Relaxed structures: Ti3CoS6

Films of Ti3CoS6 with (11-20) faces were cut to different thicknesses. Each has the bulk's composition, and bare surfaces. Indices refer to the conventional cell of the ordered crystal (R-3). The in-plane lattice was held at the bulk's, and all atoms relaxed.

The (11-20) surface of Ti3CoS6 (R-3), 5.7 Å film, relaxed in r2SCAN:
20
Lattice="8.7549 0.0336 0 -0.9552 6.4409 0 0 0 17.8111" pbc="T T F"
S 7.646 1.369 6.148
S 1.836 3.239 6.505
S 4.29 5.262 6.458
Ti 5.851 0.894 7.513
Ti -0.319 3.025 7.493
Ti 2.263 5.285 7.578
Co 3.847 3.323 7.697
S -0.107 5.36 8.219
S 3.527 1.199 8.32
S 5.991 3.245 8.332
S 6.664 0.026 9.479
S 0.373 2.038 9.491
S 3.052 4.318 9.592
Co -0.902 6.355 10.114
Ti 0.681 4.393 10.233
Ti 4.218 0.212 10.318
Ti 6.804 2.377 10.298
S 1.108 6.439 11.306
S 7.409 4.45 11.353
S 5.008 1.901 11.663

The (11-20) surface of Ti3CoS6 (R-3), 5.7 Å film, relaxed in PBEsol:
20
Lattice="8.5943 -0.0002 0 -0.9621 6.3357 0 0 0 17.8111" pbc="T T F"
S 7.468 1.339 6.141
S 1.806 3.152 6.528
S 4.219 5.14 6.506
Ti 5.702 0.893 7.531
Ti -0.339 3.006 7.505
Ti 2.184 5.204 7.604
Co 3.777 3.242 7.718
S -0.151 5.302 8.231
S 3.396 1.176 8.355
S 5.87 3.209 8.369
S 5.578 6.295 9.443
S 0.42 1.991 9.456
S 3.005 4.201 9.58
Co -0.923 6.261 10.094
Ti 0.67 4.299 10.207
Ti 4.156 0.161 10.306
Ti 6.708 2.275 10.28
S 2.01 0.016 11.283
S 7.23 4.363 11.305
S 4.943 1.828 11.671

The (11-20) surface of Ti3CoS6 (R-3), 8.6 Å film, spin-polarized, relaxed in r2SCAN (doubtful):
30
Lattice="8.7549 0.0336 0 -0.9552 6.4409 0 0 0 20.6746" pbc="T T F"
S 7.649 1.387 6.077
S 1.708 3.347 6.309
S 4.258 5.338 6.318
Ti 5.869 0.861 7.445
Ti -0.341 3.046 7.455
Co 3.852 3.303 7.479
Ti 2.218 5.293 7.534
S 3.556 1.113 8.223
S 6.094 3.212 8.268
S -0.076 5.332 8.308
S 0.477 2.066 9.355
S 3.062 4.248 9.438
S 5.68 6.376 9.4
Co 0 0 10.337
Ti 4.377 0.017 10.337
Ti 6.954 2.211 10.294
Ti 0.846 4.263 10.381
S 4.738 2.227 11.237
S 2.12 0.098 11.275
S 7.323 4.409 11.32
S 7.876 1.143 12.366
S 1.706 3.263 12.406
S 4.244 5.362 12.452
Ti 5.582 1.182 13.141
Co 3.948 3.172 13.196
Ti 8.141 3.428 13.219
Ti 1.931 5.614 13.229
S 3.541 1.137 14.357
S 6.091 3.128 14.366
S 0.151 5.088 14.598

The (11-20) surface of Ti3CoS6 (R-3), 8.6 Å film, spin-polarized, relaxed in PBEsol:
30
Lattice="8.5943 -0.0002 0 -0.9621 6.3357 0 0 0 20.6746" pbc="T T F"
S 7.54 1.325 6.166
S 1.798 3.194 6.529
S 4.215 5.112 6.505
Ti 5.73 0.87 7.493
Ti -0.364 3.03 7.564
Co 3.799 3.211 7.664
Ti 2.152 5.219 7.659
S 3.456 1.14 8.308
S 5.904 3.183 8.338
S -0.126 5.295 8.371
S 0.492 1.998 9.398
S 5.575 6.214 9.397
S 3.032 4.124 9.5
Co 0 0 10.337
Ti 4.297 0 10.337
Ti 6.81 2.134 10.282
Ti 0.823 4.201 10.392
S 4.6 2.211 11.175
S 2.057 0.121 11.278
S 7.14 4.337 11.276
S 7.758 1.041 12.304
S 1.729 3.152 12.337
S 4.176 5.195 12.367
Ti 5.48 1.116 13.015
Co 3.834 3.124 13.011
Ti 7.997 3.306 13.111
Ti 1.902 5.466 13.182
S 5.834 3.141 14.145
S 3.417 1.224 14.17
S 0.092 5.01 14.509

The (11-20) surface of Ti3CoS6 (R-3), 11.5 Å film, relaxed in r2SCAN:
40
Lattice="8.7549 0.0336 0 -0.9552 6.4409 0 0 0 23.538" pbc="T T F"
S 7.689 1.359 6.119
S 1.805 3.317 6.437
S 4.281 5.241 6.42
Ti 5.873 0.88 7.456
Ti -0.364 3.045 7.493
Co 3.867 3.299 7.576
Ti 2.216 5.329 7.58
S 3.571 1.17 8.21
S 6.024 3.21 8.274
S -0.093 5.343 8.335
S 0.455 2.025 9.361
S 3.088 4.26 9.417
S 5.705 6.394 9.403
Ti 6.908 2.225 10.335
Co -0.939 6.404 10.293
Ti 4.385 0.03 10.391
Ti 0.865 4.238 10.374
S 2.126 0.054 11.238
S 4.728 2.224 11.322
S 7.37 4.385 11.261
S 7.927 1.046 12.216
S 1.773 3.183 12.3
S 4.33 5.327 12.277
Ti 8.269 3.24 13.147
Ti 5.746 1.045 13.203
Co 3.884 3.274 13.245
Ti 2.08 5.44 13.164
S 5.995 3.318 14.135
S -0.143 5.418 14.121
S 3.445 1.212 14.177
S 3.038 4.335 15.203
S 6.631 0.061 15.264
S 0.329 2.068 15.328
Ti 4.264 0.192 16.045
Ti 0.729 4.349 15.958
Co -0.922 6.379 15.962
Ti 6.782 2.391 16.082
S 7.418 4.471 17.118
S 1.14 6.361 17.101
S 4.966 1.911 17.42

The (11-20) surface of Ti3CoS6 (R-3), 11.5 Å film, relaxed in PBEsol:
40
Lattice="8.5943 -0.0002 0 -0.9621 6.3357 0 0 0 23.538" pbc="T T F"
S 7.541 1.306 6.194
S 1.782 3.226 6.525
S 4.207 5.13 6.521
Ti 5.726 0.886 7.529
Ti -0.379 3.022 7.577
Co 3.792 3.222 7.662
Ti 2.144 5.237 7.671
S 3.441 1.155 8.301
S 5.894 3.19 8.358
S -0.135 5.289 8.394
S 0.482 1.982 9.397
S 5.577 6.228 9.419
S 3.033 4.143 9.487
Co -0.954 6.31 10.336
Ti 4.301 0.014 10.411
Ti 6.796 2.145 10.357
Ti 0.821 4.181 10.402
S 2.074 0.089 11.267
S 4.619 2.2 11.307
S 7.174 4.3 11.284
S 7.792 0.968 12.231
S 1.742 3.078 12.271
S 4.274 5.203 12.254
Ti 8.11 3.154 13.127
Ti 2.033 5.322 13.137
Ti 5.614 1.022 13.182
Co 3.808 3.193 13.203
S 3.334 1.186 14.141
S 5.871 3.275 14.119
S -0.179 5.36 14.051
S 2.989 4.214 15.144
S 0.375 2.013 15.237
S 5.554 6.313 15.18
Ti 0.71 4.266 15.867
Co -0.938 6.281 15.876
Ti 4.195 0.146 15.961
Ti 6.684 2.282 16.009
S 7.241 4.373 17.017
S 1.072 6.278 17.013
S 4.87 1.862 17.344
